Relaxed structures: Ba2CuNiO4

Biaxial strain was applied to Ba2CuNiO4 in the (001) plane. Positive strain is tensile. Indices refer to the conventional cell of the ordered crystal (C2/m). The atoms and the rest of the lattice relaxed, so that the only stress is the imposed one.

Ba2CuNiO4 (C2/m), spin-polarized, relaxed in HSE06:
{"group": "C2/m", "cell": {"a": 9.171, "b": 5.83, "c": 4.787, "beta": 90.74}, "sites": [["Ba", "4i", 0.152, 0.5, 0.7608], ["Cu", "2c", 0, 0, 0.5], ["Ni", "2a", 0, 0, 0], ["O", "8j", 0.0841, 0.2199, 0.2396]]}

Ba2CuNiO4 (C2/m), spin-polarized, relaxed in PBEsol:
{"group": "C2/m", "cell": {"a": 9.202, "b": 5.717, "c": 4.712, "beta": 91.0}, "sites": [["Ba", "4i", 0.1528, 0.5, 0.7574], ["Cu", "2c", 0, 0, 0.5], ["Ni", "2a", 0, 0, 0], ["O", "8j", 0.0869, 0.2239, 0.2374]]}

Ba2CuNiO4 (C2/m), spin-polarized, relaxed in r2SCAN:
{"group": "C2/m", "cell": {"a": 9.281, "b": 5.791, "c": 4.734, "beta": 90.97}, "sites": [["Ba", "4i", 0.1529, 0.5, 0.757], ["Cu", "2c", 0, 0, 0.5], ["Ni", "2a", 0, 0, 0], ["O", "8j", 0.0855, 0.2218, 0.2391]]}

Ba2CuNiO4 (C2/m), spin-polarized, relaxed in r2SCAN+rVV10:
{"group": "C2/m", "cell": {"a": 9.252, "b": 5.755, "c": 4.702, "beta": 91.12}, "sites": [["Ba", "4i", 0.153, 0.5, 0.7557], ["Cu", "2c", 0, 0, 0.5], ["Ni", "2a", 0, 0, 0], ["O", "8j", 0.0864, 0.223, 0.2397]]}

Ba2CuNiO4 (C2/m), -1% biaxial strain in the (001) plane, spin-polarized, relaxed in HSE06:
{"group": "C2/m", "cell": {"a": 9.078, "b": 5.772, "c": 4.817, "beta": 90.72}, "sites": [["Ba", "4i", 0.1521, 0.5, 0.7607], ["Cu", "2c", 0, 0, 0.5], ["Ni", "2a", 0, 0, 0], ["O", "8j", 0.0837, 0.2211, 0.2397]]}

Ba2CuNiO4 (C2/m), -1% biaxial strain in the (001) plane, spin-polarized, relaxed in PBEsol:
{"group": "C2/m", "cell": {"a": 9.11, "b": 5.66, "c": 4.74, "beta": 91.0}, "sites": [["Ba", "4i", 0.1529, 0.5, 0.7569], ["Cu", "2c", 0, 0, 0.5], ["Ni", "2a", 0, 0, 0], ["O", "8j", 0.0867, 0.2252, 0.2376]]}

Ba2CuNiO4 (C2/m), -1% biaxial strain in the (001) plane, spin-polarized, relaxed in r2SCAN:
{"group": "C2/m", "cell": {"a": 9.188, "b": 5.733, "c": 4.762, "beta": 90.98}, "sites": [["Ba", "4i", 0.1531, 0.5, 0.7568], ["Cu", "2c", 0, 0, 0.5], ["Ni", "2a", 0, 0, 0], ["O", "8j", 0.0852, 0.2231, 0.2394]]}

Ba2CuNiO4 (C2/m), -1% biaxial strain in the (001) plane, spin-polarized, relaxed in r2SCAN+rVV10:
{"group": "C2/m", "cell": {"a": 9.159, "b": 5.698, "c": 4.73, "beta": 91.1}, "sites": [["Ba", "4i", 0.1531, 0.5, 0.7554], ["Cu", "2c", 0, 0, 0.5], ["Ni", "2a", 0, 0, 0], ["O", "8j", 0.0862, 0.2243, 0.2398]]}

Ba2CuNiO4 (C2/m), -2% biaxial strain in the (001) plane, spin-polarized, relaxed in HSE06:
{"group": "C2/m", "cell": {"a": 8.986, "b": 5.713, "c": 4.847, "beta": 90.73}, "sites": [["Ba", "4i", 0.1523, 0.5, 0.7604], ["Cu", "2c", 0, 0, 0.5], ["Ni", "2a", 0, 0, 0], ["O", "8j", 0.0835, 0.2223, 0.2399]]}

Ba2CuNiO4 (C2/m), -2% biaxial strain in the (001) plane, spin-polarized, relaxed in PBEsol:
{"group": "C2/m", "cell": {"a": 9.018, "b": 5.603, "c": 4.769, "beta": 90.97}, "sites": [["Ba", "4i", 0.1531, 0.5, 0.7565], ["Cu", "2c", 0, 0, 0.5], ["Ni", "2a", 0, 0, 0], ["O", "8j", 0.0866, 0.2264, 0.2377]]}

Ba2CuNiO4 (C2/m), -2% biaxial strain in the (001) plane, spin-polarized, relaxed in r2SCAN:
{"group": "C2/m", "cell": {"a": 9.095, "b": 5.675, "c": 4.792, "beta": 90.97}, "sites": [["Ba", "4i", 0.1533, 0.5, 0.7566], ["Cu", "2c", 0, 0, 0.5], ["Ni", "2a", 0, 0, 0], ["O", "8j", 0.085, 0.2244, 0.2395]]}

Ba2CuNiO4 (C2/m), -2% biaxial strain in the (001) plane, spin-polarized, relaxed in r2SCAN+rVV10:
{"group": "C2/m", "cell": {"a": 9.066, "b": 5.641, "c": 4.759, "beta": 91.07}, "sites": [["Ba", "4i", 0.1533, 0.5, 0.7552], ["Cu", "2c", 0, 0, 0.5], ["Ni", "2a", 0, 0, 0], ["O", "8j", 0.086, 0.2256, 0.2399]]}

Ba2CuNiO4 (C2/m), -3% biaxial strain in the (001) plane, spin-polarized, relaxed in HSE06:
{"group": "C2/m", "cell": {"a": 8.895, "b": 5.655, "c": 4.878, "beta": 90.73}, "sites": [["Ba", "4i", 0.1526, 0.5, 0.7601], ["Cu", "2c", 0, 0, 0.5], ["Ni", "2a", 0, 0, 0], ["O", "8j", 0.0832, 0.2235, 0.2401]]}

Ba2CuNiO4 (C2/m), -3% biaxial strain in the (001) plane, spin-polarized, relaxed in PBEsol:
{"group": "C2/m", "cell": {"a": 8.926, "b": 5.546, "c": 4.801, "beta": 90.92}, "sites": [["Ba", "4i", 0.1533, 0.5, 0.756], ["Cu", "2c", 0, 0, 0.5], ["Ni", "2a", 0, 0, 0], ["O", "8j", 0.0864, 0.2276, 0.2377]]}

Ba2CuNiO4 (C2/m), -3% biaxial strain in the (001) plane, spin-polarized, relaxed in r2SCAN:
{"group": "C2/m", "cell": {"a": 9.002, "b": 5.617, "c": 4.823, "beta": 90.94}, "sites": [["Ba", "4i", 0.1535, 0.5, 0.7563], ["Cu", "2c", 0, 0, 0.5], ["Ni", "2a", 0, 0, 0], ["O", "8j", 0.0848, 0.2256, 0.2396]]}

Ba2CuNiO4 (C2/m), -3% biaxial strain in the (001) plane, spin-polarized, relaxed in r2SCAN+rVV10:
{"group": "C2/m", "cell": {"a": 8.974, "b": 5.583, "c": 4.789, "beta": 91.04}, "sites": [["Ba", "4i", 0.1535, 0.5, 0.7549], ["Cu", "2c", 0, 0, 0.5], ["Ni", "2a", 0, 0, 0], ["O", "8j", 0.0859, 0.2268, 0.2399]]}

Ba2CuNiO4 (C2/m), -3% biaxial strain in the (001) plane, other dimensions held, spin-polarized, relaxed in HSE06:
{"group": "C2/m", "cell": {"a": 8.895, "b": 5.655, "c": 4.788, "beta": 90.68}, "sites": [["Ba", "4i", 0.1523, 0.5, 0.7577], ["Cu", "2c", 0, 0, 0.5], ["Ni", "2a", 0, 0, 0], ["O", "8j", 0.0855, 0.2242, 0.24]]}

Ba2CuNiO4 (C2/m), -3% biaxial strain in the (001) plane, other dimensions held, spin-polarized, relaxed in PBEsol:
{"group": "C2/m", "cell": {"a": 8.926, "b": 5.546, "c": 4.712, "beta": 90.97}, "sites": [["Ba", "4i", 0.1531, 0.5, 0.7538], ["Cu", "2c", 0, 0, 0.5], ["Ni", "2a", 0, 0, 0], ["O", "8j", 0.0885, 0.2284, 0.238]]}

Ba2CuNiO4 (C2/m), -3% biaxial strain in the (001) plane, other dimensions held, spin-polarized, relaxed in r2SCAN:
{"group": "C2/m", "cell": {"a": 9.002, "b": 5.617, "c": 4.734, "beta": 90.96}, "sites": [["Ba", "4i", 0.1533, 0.5, 0.7544], ["Cu", "2c", 0, 0, 0.5], ["Ni", "2a", 0, 0, 0], ["O", "8j", 0.0869, 0.2263, 0.2397]]}

Ba2CuNiO4 (C2/m), -3% biaxial strain in the (001) plane, other dimensions held, spin-polarized, relaxed in r2SCAN+rVV10:
{"group": "C2/m", "cell": {"a": 8.974, "b": 5.583, "c": 4.702, "beta": 91.08}, "sites": [["Ba", "4i", 0.1533, 0.5, 0.7533], ["Cu", "2c", 0, 0, 0.5], ["Ni", "2a", 0, 0, 0], ["O", "8j", 0.0879, 0.2274, 0.2401]]}
